Relaxed structures: In3GaN4

In In3GaN4, one Ga atom in 4 was replaced by Sn or Pb. All runs used one cell of 32 atoms, in which the atoms and the lattice relaxed.

Sn substituting for Ga in In3GaN4 (P3m1), 1 in 4, relaxed in PBEsol (VASP):
{"group": "P3m1", "cell": {"a": 6.949, "c": 11.307}, "sites": [["Ga", "3d", 0.5005, 0.001, 0.2458], ["In", "1a", 0, 0, 0.7491], ["In", "1c", "2/3", "1/3", 0.0084], ["In", "1c", "2/3", "1/3", 0.4895], ["In", "3d", 0.1682, 0.3363, 0.4946], ["In", "3d", 0.1689, 0.3378, 0.0049], ["In", "3d", 0.5009, 0.0017, 0.7495], ["N", "1a", 0, 0, 0.0677], ["N", "1a", 0, 0, 0.5566], ["N", "1c", "2/3", "1/3", 0.2952], ["N", "1c", "2/3", "1/3", 0.818], ["N", "3d", 0.0002, 0.5001, 0.0748], ["N", "3d", 0.1669, 0.3338, 0.8152], ["N", "3d", 0.1739, 0.3478, 0.2991], ["N", "3d", 0.5011, 0.0023, 0.5586], ["Sn", "1a", 0, 0, 0.2511]]}

Sn substituting for Ga in In3GaN4 (P3m1), 1 in 4, relaxed in SCAN (VASP):
{"group": "P3m1", "cell": {"a": 6.959, "c": 11.313}, "sites": [["Ga", "3d", 0.0001, 0.5001, 0.2456], ["In", "1a", 0, 0, 0.7489], ["In", "1c", "2/3", "1/3", 0.0096], ["In", "1c", "2/3", "1/3", 0.4891], ["In", "3d", 0.1678, 0.3356, 0.4951], ["In", "3d", 0.1686, 0.3372, 0.0048], ["In", "3d", 0.5013, 0.0026, 0.7493], ["N", "1a", 0, 0, 0.0682], ["N", "1a", 0, 0, 0.5566], ["N", "1c", "2/3", "1/3", 0.2949], ["N", "1c", "2/3", "1/3", 0.8187], ["N", "3d", 0.0008, 0.5004, 0.0745], ["N", "3d", 0.167, 0.3339, 0.8148], ["N", "3d", 0.1739, 0.3477, 0.2994], ["N", "3d", 0.5012, 0.0024, 0.5583], ["Sn", "1a", 0, 0, 0.2515]]}

Pb substituting for Ga in In3GaN4 (P3m1), 1 in 4, relaxed in PBEsol (VASP):
{"group": "P3m1", "cell": {"a": 6.98, "c": 11.304}, "sites": [["Ga", "3d", 0.004, 0.502, 0.2463], ["In", "1a", 0, 0, 0.7496], ["In", "1c", "2/3", "1/3", 0.0107], ["In", "1c", "2/3", "1/3", 0.4886], ["In", "3d", 0.1691, 0.3381, 0.4961], ["In", "3d", 0.1696, 0.3391, 0.0034], ["In", "3d", 0.5015, 0.0031, 0.7498], ["N", "1a", 0, 0, 0.0569], ["N", "1a", 0, 0, 0.556], ["N", "1c", "2/3", "1/3", 0.2942], ["N", "1c", "2/3", "1/3", 0.8193], ["N", "3d", 0.001, 0.5005, 0.0745], ["N", "3d", 0.1674, 0.3348, 0.8131], ["N", "3d", 0.1832, 0.3663, 0.3026], ["N", "3d", 0.502, 0.004, 0.5592], ["Pb", "1a", 0, 0, 0.2524]]}

Pb substituting for Ga in In3GaN4 (P3m1), 1 in 4, relaxed in SCAN (VASP):
{"group": "P3m1", "cell": {"a": 6.994, "c": 11.306}, "sites": [["Ga", "3d", 0.0059, 0.5029, 0.2461], ["In", "1a", 0, 0, 0.7507], ["In", "1c", "2/3", "1/3", 0.0109], ["In", "1c", "2/3", "1/3", 0.4879], ["In", "3d", 0.1691, 0.3382, 0.4966], ["In", "3d", 0.1696, 0.3393, 0.004], ["In", "3d", 0.5016, 0.0031, 0.7494], ["N", "1a", 0, 0, 0.0552], ["N", "1a", 0, 0, 0.556], ["N", "1c", "2/3", "1/3", 0.2938], ["N", "1c", "2/3", "1/3", 0.8192], ["N", "3d", 0.0011, 0.5005, 0.0743], ["N", "3d", 0.1677, 0.3353, 0.813], ["N", "3d", 0.1845, 0.369, 0.3033], ["N", "3d", 0.5022, 0.0043, 0.5588], ["Pb", "1a", 0, 0, 0.2527]]}
